Relaxed structures: Ru3Pt2Ni

In Ru3Pt2Ni, every Ru atom was replaced by Rh or Ir. Each began in the structure of Ru3Pt2Ni, and the atoms and the lattice relaxed within its symmetry.

Ru3Pt2Ni (C2/m), relaxed in PBEsol (our DFT code):
{"group": "C2/m", "cell": {"a": 11.567, "b": 2.686, "c": 5.336, "beta": 102.83}, "sites": [["Ni", "2a", 0, 0, 0], ["Pt", "4i", 0.1604, 0.5, 0.8363], ["Ru", "2c", 0, 0, 0.5], ["Ru", "4i", 0.1677, 0.5, 0.3413]]}

Ru3Pt2Ni (C2/m), relaxed in r2SCAN+rVV10 (our DFT code):
{"group": "C2/m", "cell": {"a": 11.581, "b": 2.692, "c": 5.343, "beta": 102.79}, "sites": [["Ni", "2a", 0, 0, 0], ["Pt", "4i", 0.1598, 0.5, 0.8374], ["Ru", "2c", 0, 0, 0.5], ["Ru", "4i", 0.1678, 0.5, 0.3421]]}

Ru3Pt2Ni (C2/m), relaxed in HSE06 (our DFT code):
{"group": "C2/m", "cell": {"a": 11.549, "b": 2.69, "c": 5.327, "beta": 102.7}, "sites": [["Ni", "2a", 0, 0, 0], ["Pt", "4i", 0.1594, 0.5, 0.8375], ["Ru", "2c", 0, 0, 0.5], ["Ru", "4i", 0.1688, 0.5, 0.3451]]}

Ru3Pt2Ni (C2/m), relaxed in LDA (SIESTA):
{"group": "C2/m", "cell": {"a": 11.507, "b": 2.675, "c": 5.311, "beta": 102.85}, "sites": [["Ni", "2a", 0, 0, 0], ["Pt", "4i", 0.16, 0.5, 0.8371], ["Ru", "2c", 0, 0, 0.5], ["Ru", "4i", 0.1673, 0.5, 0.3404]]}

Rh3Pt2Ni (C2/m), spin-polarized, relaxed in PBEsol (our DFT code):
{"group": "C2/m", "cell": {"a": 11.593, "b": 2.69, "c": 5.37, "beta": 103.14}, "sites": [["Ni", "2a", 0, 0, 0], ["Pt", "4i", 0.1622, 0.5, 0.8352], ["Rh", "2c", 0, 0, 0.5], ["Rh", "4i", 0.1638, 0.5, 0.3334]]}

Ir3Pt2Ni (C2/m), relaxed in PBEsol (our DFT code):
{"group": "C2/m", "cell": {"a": 11.701, "b": 2.713, "c": 5.381, "beta": 103.43}, "sites": [["Ir", "2c", 0, 0, 0.5], ["Ir", "4i", 0.1639, 0.5, 0.3371], ["Ni", "2a", 0, 0, 0], ["Pt", "4i", 0.1624, 0.5, 0.8382]]}

Ir3Pt2Ni (C2/m), relaxed in r2SCAN+rVV10 (our DFT code):
{"group": "C2/m", "cell": {"a": 11.714, "b": 2.716, "c": 5.388, "beta": 103.52}, "sites": [["Ir", "2c", 0, 0, 0.5], ["Ir", "4i", 0.1635, 0.5, 0.3368], ["Ni", "2a", 0, 0, 0], ["Pt", "4i", 0.1623, 0.5, 0.8384]]}

Ir3Pt2Ni (C2/m), relaxed in HSE06 (our DFT code):
{"group": "C2/m", "cell": {"a": 11.739, "b": 2.708, "c": 5.385, "beta": 103.87}, "sites": [["Ir", "2c", 0, 0, 0.5], ["Ir", "4i", 0.1625, 0.5, 0.3365], ["Ni", "2a", 0, 0, 0], ["Pt", "4i", 0.1636, 0.5, 0.8367]]}

Ir3Pt2Ni (C2/m), relaxed in LDA (SIESTA):
{"group": "C2/m", "cell": {"a": 11.619, "b": 2.701, "c": 5.352, "beta": 103.43}, "sites": [["Ir", "2c", 0, 0, 0.5], ["Ir", "4i", 0.1637, 0.5, 0.3357], ["Ni", "2a", 0, 0, 0], ["Pt", "4i", 0.162, 0.5, 0.8383]]}
